Orthorhombic CaNb5VO16 from first principles

The starting structure is that of SrNb6O16 (Amm2), with the Nb on one of its sites replaced by V, and Sr replaced by Ca.

VASP relaxed the atoms and the lattice in PBE+U, with PBE PAW potentials (O, Ca_pv, V_pv, Nb_pv), a 520 eV cutoff, Gaussian smearing of 0.05 eV, U = 3.25 eV on V d and 6×3×3 k-points along the computed cell's own vectors. r2SCAN was run once at that geometry, with no U, from the same starting spins. The spins are collinear and spin–orbit coupling is left out, so no moment has an orbital part. An atom's moment is the part within a sphere round it, so the atoms' moments needn't add up to the cell's.

Computing times, on virtual CPUs of a shared server
Method | k-points | Work | Runs | Total CPU time
PBE+U (VASP) | 6×3×3 | 1 cell of 23 atoms, relaxed | 2 | 74 min
r2SCAN (VASP) | 6×3×3 | 1 cell of 23 atoms, fixed geometry | 1 | 70 min
A total includes any relaxation, mostly from another method's geometry, and further runs for band edges, spin states, other properties or references, whose cells and meshes can differ.

A machine-learned potential finds that the relaxed structure, once disturbed, distorts and gains about 19 meV per atom or more. The PBE+U formation energy is against the pure elements, each relaxed by the same method but with no U on V. It includes the fitted corrections of Wang et al. (2021) that the Materials Project uses: −0.687 eV for each O and −1.700 eV for each V. In a test on known compounds, such values lay typically 0.05 eV per atom from measured enthalpies, and over 0.18 in one case of ten. It doesn't show whether the crystal is stable against other compounds.

Property | Method and value
Net spin moment of the 23-atom cell | PBE+U gives 0.00 μB, r2SCAN gives 0.00 μB
Formation energy | PBE+U gives −2.937 eV/atom
Volume | PBE+U gives 12.97 Å³ per atom

In PBE+U the state given has no atom with a moment of 0.1 μB or more, and a gap at the computed k-points. Its spins started with sizes of 3 μB on V and 0.6 μB on Nb. The crystal was relaxed from a start with parallel spins. No antiparallel start was tried, and one might keep its moments. The relaxation kept the symmetry of the atoms and their starting spins. Any distortions of under 0.02 Å were then averaged out.

The crystal is orthorhombic (Amm2). Its 23-atom cell in JSON:
{"lattice_angstrom": [[3.8414, 0.0, 0.0], [0.0, 5.2853, 7.3445], [0.0, -5.2853, 7.3445]], "species": ["O", "O", "O", "O", "O", "O", "O", "O", "O", "O", "O", "O", "O", "O", "O", "O", "Ca", "V", "Nb", "Nb", "Nb", "Nb", "Nb"], "fractional": [[0.0, 0.4933, 0.4933], [0.0, 0.136, 0.136], [0.0, 0.4685, 0.1724], [0.0, 0.1724, 0.4685], [0.0, 0.2223, 0.8634], [0.0, 0.8634, 0.2223], [0.0, 0.5425, 0.8051], [0.5, 0.9958, 0.9958], [0.5, 0.7632, 0.7632], [0.5, 0.3075, 0.6435], [0.5, 0.6435, 0.3075], [0.5, 0.0207, 0.3728], [0.5, 0.3728, 0.0207], [0.0, 0.01, 0.7621], [0.0, 0.7621, 0.01], [0.0, 0.8051, 0.5425], [0.5, 0.5978, 0.5978], [0.0, 0.0055, 0.0055], [0.0, 0.9966, 0.3708], [0.0, 0.6241, 0.2637], [0.0, 0.2637, 0.6241], [0.0, 0.7921, 0.7921], [0.0, 0.3708, 0.9966]]}

Spin moments in μB, in the same order of atoms:
PBE+U: 0.00 0.00 0.00 0.00 0.00 0.00 0.00 0.00 0.00 0.00 0.00 0.00 0.00 0.00 0.00 0.00 0.00 0.00 0.00 0.00 0.00 0.00 0.00
r2SCAN: 0.00 0.00 0.00 0.00 0.00 0.00 0.00 0.00 0.00 0.00 0.00 0.00 0.00 0.00 0.00 0.00 0.00 0.00 0.00 0.00 0.00 0.00 0.00